Relaxed structures: AlB4P3As2

In AlB4P3As2, every P atom was replaced by N or Sb. Each began in the structure of AlB4P3As2, and the atoms and the lattice relaxed within its symmetry.

AlB4P3As2 (R3m), relaxed in r2SCAN (VASP):
{"group": "R3m", "cell": {"a": 3.394, "c": 42.388}, "sites": [["Al", "3a", 0, 0, 0.999], ["As", "3a", 0, 0, 0.0572], ["As", "3a", 0, 0, 0.8504], ["B", "3a", 0, 0, 0.2002], ["B", "3a", 0, 0, 0.4073], ["B", "3a", 0, 0, 0.5943], ["B", "3a", 0, 0, 0.8012], ["P", "3a", 0, 0, 0.2463], ["P", "3a", 0, 0, 0.4534], ["P", "3a", 0, 0, 0.6408]]}

AlB4P3As2 (R3m), relaxed in PBEsol (VASP):
{"group": "R3m", "cell": {"a": 3.378, "c": 42.408}, "sites": [["Al", "3a", 0, 0, 0.9993], ["As", "3a", 0, 0, 0.0575], ["As", "3a", 0, 0, 0.8503], ["B", "3a", 0, 0, 0.2001], ["B", "3a", 0, 0, 0.4076], ["B", "3a", 0, 0, 0.5939], ["B", "3a", 0, 0, 0.8013], ["P", "3a", 0, 0, 0.2461], ["P", "3a", 0, 0, 0.4536], ["P", "3a", 0, 0, 0.6403]]}

AlB4P3As2 (R3m), relaxed in SCAN (VASP):
{"group": "R3m", "cell": {"a": 3.386, "c": 42.317}, "sites": [["Al", "3a", 0, 0, 0.001], ["As", "3a", 0, 0, 0.1496], ["As", "3a", 0, 0, 0.9428], ["B", "3a", 0, 0, 0.1988], ["B", "3a", 0, 0, 0.4058], ["B", "3a", 0, 0, 0.5927], ["B", "3a", 0, 0, 0.7996], ["P", "3a", 0, 0, 0.3593], ["P", "3a", 0, 0, 0.5467], ["P", "3a", 0, 0, 0.7537]]}

AlB4P3As2 (R3m), relaxed in SCAN+rVV10 (VASP):
{"group": "R3m", "cell": {"a": 3.383, "c": 42.285}, "sites": [["Al", "3a", 0, 0, 0.999], ["As", "3a", 0, 0, 0.0572], ["As", "3a", 0, 0, 0.8504], ["B", "3a", 0, 0, 0.2004], ["B", "3a", 0, 0, 0.4073], ["B", "3a", 0, 0, 0.5942], ["B", "3a", 0, 0, 0.8012], ["P", "3a", 0, 0, 0.2463], ["P", "3a", 0, 0, 0.4533], ["P", "3a", 0, 0, 0.6407]]}

AlB4N3As2 (R3m), unstable to distortion according to a learned potential, relaxed in PBEsol (VASP):
{"group": "R3m", "cell": {"a": 3.017, "c": 37.777}, "sites": [["Al", "3a", 0, 0, 0.0113], ["As", "3a", 0, 0, 0.1475], ["As", "3a", 0, 0, 0.9464], ["B", "3a", 0, 0, 0.2018], ["B", "3a", 0, 0, 0.4026], ["B", "3a", 0, 0, 0.589], ["B", "3a", 0, 0, 0.7908], ["N", "3a", 0, 0, 0.3626], ["N", "3a", 0, 0, 0.548], ["N", "3a", 0, 0, 0.75]]}

AlB4N3As2 (R3m), unstable to distortion according to a learned potential, relaxed in SCAN+rVV10 (VASP):
{"group": "R3m", "cell": {"a": 3.033, "c": 37.494}, "sites": [["Al", "3a", 0, 0, 0.9887], ["As", "3a", 0, 0, 0.0539], ["As", "3a", 0, 0, 0.8528], ["B", "3a", 0, 0, 0.2086], ["B", "3a", 0, 0, 0.4104], ["B", "3a", 0, 0, 0.5974], ["B", "3a", 0, 0, 0.7985], ["N", "3a", 0, 0, 0.2499], ["N", "3a", 0, 0, 0.4518], ["N", "3a", 0, 0, 0.6379]]}

AlB4Sb3As2 (R3m), relaxed in PBEsol (VASP):
{"group": "R3m", "cell": {"a": 3.581, "c": 47.783}, "sites": [["Al", "3a", 0, 0, 0.0077], ["As", "3a", 0, 0, 0.0599], ["As", "3a", 0, 0, 0.8477], ["B", "3a", 0, 0, 0.1946], ["B", "3a", 0, 0, 0.4067], ["B", "3a", 0, 0, 0.5923], ["B", "3a", 0, 0, 0.8046], ["Sb", "3a", 0, 0, 0.2424], ["Sb", "3a", 0, 0, 0.4544], ["Sb", "3a", 0, 0, 0.6399]]}

AlB4Sb3As2 (R3m), relaxed in SCAN (VASP):
{"group": "R3m", "cell": {"a": 3.664, "c": 46.72}, "sites": [["Al", "3a", 0, 0, 0.0054], ["As", "3a", 0, 0, 0.0579], ["As", "3a", 0, 0, 0.8481], ["B", "3a", 0, 0, 0.1952], ["B", "3a", 0, 0, 0.4051], ["B", "3a", 0, 0, 0.5938], ["B", "3a", 0, 0, 0.8039], ["Sb", "3a", 0, 0, 0.2441], ["Sb", "3a", 0, 0, 0.454], ["Sb", "3a", 0, 0, 0.6426]]}

AlB4Sb3As2 (R3m), relaxed in SCAN+rVV10 (VASP):
{"group": "R3m", "cell": {"a": 3.657, "c": 46.696}, "sites": [["Al", "3a", 0, 0, 0.9945], ["As", "3a", 0, 0, 0.1519], ["As", "3a", 0, 0, 0.9421], ["B", "3a", 0, 0, 0.1961], ["B", "3a", 0, 0, 0.4062], ["B", "3a", 0, 0, 0.5949], ["B", "3a", 0, 0, 0.8049], ["Sb", "3a", 0, 0, 0.3575], ["Sb", "3a", 0, 0, 0.546], ["Sb", "3a", 0, 0, 0.7559]]}
